Relaxed structures: Nb4TiCN4

In Nb4TiCN4 at 7.5 GPa, every Ti atom was replaced by Al, Zr or Mo. Each began in the structure of Nb4TiCN4, and the atoms and the lattice relaxed at 7.5 GPa within its symmetry.

Nb4AlCN4 (R3m), at 7.5 GPa, relaxed in r2SCAN:
{"group": "R3m", "cell": {"a": 3.031, "c": 38.45}, "sites": [["Al", "3a", 0, 0, 0.4997], ["C", "3a", 0, 0, 0.4014], ["N", "3a", 0, 0, 0.1951], ["N", "3a", 0, 0, 0.5986], ["N", "3a", 0, 0, 0.8049], ["N", "3a", 0, 0, 0.9997], ["Nb", "3a", 0, 0, 0.1001], ["Nb", "3a", 0, 0, 0.2988], ["Nb", "3a", 0, 0, 0.7027], ["Nb", "3a", 0, 0, 0.899]]}

Nb4AlCN4 (R3m), at 7.5 GPa, relaxed in PBE:
{"group": "R3m", "cell": {"a": 3.04, "c": 38.527}, "sites": [["Al", "3a", 0, 0, 0.5002], ["C", "3a", 0, 0, 0.5988], ["N", "3a", 0, 0, 0.0003], ["N", "3a", 0, 0, 0.1952], ["N", "3a", 0, 0, 0.4012], ["N", "3a", 0, 0, 0.8046], ["Nb", "3a", 0, 0, 0.1009], ["Nb", "3a", 0, 0, 0.2976], ["Nb", "3a", 0, 0, 0.7011], ["Nb", "3a", 0, 0, 0.9]]}

Nb4ZrCN4 (R3m), at 7.5 GPa, relaxed in r2SCAN:
{"group": "R3m", "cell": {"a": 3.13, "c": 38.368}, "sites": [["C", "3a", 0, 0, 0.601], ["N", "3a", 0, 0, 0.001], ["N", "3a", 0, 0, 0.2006], ["N", "3a", 0, 0, 0.3994], ["N", "3a", 0, 0, 0.798], ["Nb", "3a", 0, 0, 0.099], ["Nb", "3a", 0, 0, 0.2988], ["Nb", "3a", 0, 0, 0.7007], ["Nb", "3a", 0, 0, 0.9025], ["Zr", "3a", 0, 0, 0.499]]}

Nb4ZrCN4 (R3m), at 7.5 GPa, relaxed in PBE:
{"group": "R3m", "cell": {"a": 3.133, "c": 38.442}, "sites": [["C", "3a", 0, 0, 0.601], ["N", "3a", 0, 0, 0.0009], ["N", "3a", 0, 0, 0.2008], ["N", "3a", 0, 0, 0.3994], ["N", "3a", 0, 0, 0.798], ["Nb", "3a", 0, 0, 0.0991], ["Nb", "3a", 0, 0, 0.2991], ["Nb", "3a", 0, 0, 0.7004], ["Nb", "3a", 0, 0, 0.9022], ["Zr", "3a", 0, 0, 0.4992]]}

Nb4MoCN4 (R3m), at 7.5 GPa, relaxed in r2SCAN:
{"group": "R3m", "cell": {"a": 3.111, "c": 37.586}, "sites": [["C", "3a", 0, 0, 0.5992], ["Mo", "3a", 0, 0, 0.4979], ["N", "3a", 0, 0, 0.0013], ["N", "3a", 0, 0, 0.198], ["N", "3a", 0, 0, 0.4021], ["N", "3a", 0, 0, 0.7995], ["Nb", "3a", 0, 0, 0.1008], ["Nb", "3a", 0, 0, 0.298], ["Nb", "3a", 0, 0, 0.7024], ["Nb", "3a", 0, 0, 0.9007]]}

Nb4MoCN4 (R3m), at 7.5 GPa, relaxed in PBE:
{"group": "R3m", "cell": {"a": 3.114, "c": 37.686}, "sites": [["C", "3a", 0, 0, 0.4008], ["Mo", "3a", 0, 0, 0.5016], ["N", "3a", 0, 0, 0.2003], ["N", "3a", 0, 0, 0.5981], ["N", "3a", 0, 0, 0.8021], ["N", "3a", 0, 0, 0.9988], ["Nb", "3a", 0, 0, 0.0995], ["Nb", "3a", 0, 0, 0.2978], ["Nb", "3a", 0, 0, 0.7017], ["Nb", "3a", 0, 0, 0.8993]]}
